Relaxed structures: Si5S6

A uniaxial stress strained Si5S6 along [100]. Positive strain is tensile. The atoms and the rest of the lattice relaxed, so that the only stress is the imposed one.

Si5S6 (C2/m), -1.6% uniaxial strain along [100], relaxed in r2SCAN (VASP):
{"group": "C2/m", "cell": {"a": 6.132, "b": 10.765, "c": 6.256, "beta": 108.45}, "sites": [["S", "4i", 0.227, 0, 0.7377], ["S", "8j", 0.234, 0.1695, 0.2349], ["Si", "2a", 0, 0, 0], ["Si", "4g", 0, 0.3186, 0], ["Si", "4h", 0, 0.1521, 0.5]]}

Si5S6 (C2/m), -1.6% uniaxial strain along [100], relaxed in PBEsol (VASP):
{"group": "C2/m", "cell": {"a": 6.001, "b": 10.601, "c": 6.154, "beta": 109.16}, "sites": [["S", "4i", 0.2384, 0, 0.7482], ["S", "8j", 0.2425, 0.1711, 0.2437], ["Si", "2a", 0, 0, 0], ["Si", "4g", 0, 0.3279, 0], ["Si", "4h", 0, 0.1607, 0.5]]}

Si5S6 (C2/m), -0.8% uniaxial strain along [100], relaxed in r2SCAN (VASP):
{"group": "C2/m", "cell": {"a": 6.182, "b": 10.748, "c": 6.257, "beta": 108.3}, "sites": [["S", "4i", 0.2246, 0, 0.7366], ["S", "8j", 0.2323, 0.1691, 0.2337], ["Si", "2a", 0, 0, 0], ["Si", "4g", 0, 0.3182, 0], ["Si", "4h", 0, 0.1519, 0.5]]}

Si5S6 (C2/m), -0.8% uniaxial strain along [100], relaxed in PBEsol (VASP):
{"group": "C2/m", "cell": {"a": 6.05, "b": 10.579, "c": 6.142, "beta": 109.16}, "sites": [["S", "4i", 0.2371, 0, 0.7481], ["S", "8j", 0.242, 0.1712, 0.2439], ["Si", "2a", 0, 0, 0], ["Si", "4g", 0, 0.328, 0], ["Si", "4h", 0, 0.1609, 0.5]]}

Si5S6 (C2/m), +0.8% uniaxial strain along [100], relaxed in r2SCAN (VASP):
{"group": "C2/m", "cell": {"a": 6.282, "b": 10.707, "c": 6.273, "beta": 107.72}, "sites": [["S", "4i", 0.2185, 0, 0.7333], ["S", "8j", 0.2273, 0.1676, 0.229], ["Si", "2a", 0, 0, 0], ["Si", "4g", 0, 0.3173, 0], ["Si", "4h", 0, 0.1511, 0.5]]}

Si5S6 (C2/m), +0.8% uniaxial strain along [100], relaxed in PBEsol (VASP):
{"group": "C2/m", "cell": {"a": 6.147, "b": 10.539, "c": 6.12, "beta": 109.18}, "sites": [["S", "4i", 0.2342, 0, 0.748], ["S", "8j", 0.2408, 0.1712, 0.244], ["Si", "2a", 0, 0, 0], ["Si", "4g", 0, 0.3283, 0], ["Si", "4h", 0, 0.1613, 0.5]]}

Si5S6 (C2/m), +1.6% uniaxial strain along [100], relaxed in r2SCAN (VASP) (doubtful):
{"group": "C2/m", "cell": {"a": 6.333, "b": 10.678, "c": 6.29, "beta": 107.31}, "sites": [["S", "4i", 0.2151, 0, 0.7313], ["S", "8j", 0.2241, 0.1665, 0.2256], ["Si", "2a", 0, 0, 0], ["Si", "4g", 0, 0.3172, 0], ["Si", "4h", 0, 0.151, 0.5]]}

Si5S6 (C2/m), +1.6% uniaxial strain along [100], relaxed in PBEsol (VASP):
{"group": "C2/m", "cell": {"a": 6.196, "b": 10.52, "c": 6.11, "beta": 109.2}, "sites": [["S", "4i", 0.2326, 0, 0.748], ["S", "8j", 0.2401, 0.1712, 0.244], ["Si", "2a", 0, 0, 0], ["Si", "4g", 0, 0.3284, 0], ["Si", "4h", 0, 0.1614, 0.5]]}

Si5S6 (C2/m), +1.6% uniaxial strain along [100], other dimensions held, relaxed in r2SCAN (VASP):
{"group": "C2/m", "cell": {"a": 6.331, "b": 10.728, "c": 6.273, "beta": 108.36}, "sites": [["S", "4i", 0.2162, 0, 0.735], ["S", "8j", 0.2275, 0.1672, 0.23], ["Si", "2a", 0, 0, 0], ["Si", "4g", 0, 0.3167, 0], ["Si", "4h", 0, 0.1512, 0.5]]}

Si5S6 (C2/m), +1.6% uniaxial strain along [100], other dimensions held, relaxed in PBEsol (VASP):
{"group": "C2/m", "cell": {"a": 6.196, "b": 10.563, "c": 6.141, "beta": 109.47}, "sites": [["S", "4i", 0.2316, 0, 0.748], ["S", "8j", 0.24, 0.1711, 0.2437], ["Si", "2a", 0, 0, 0], ["Si", "4g", 0, 0.3275, 0], ["Si", "4h", 0, 0.1608, 0.5]]}
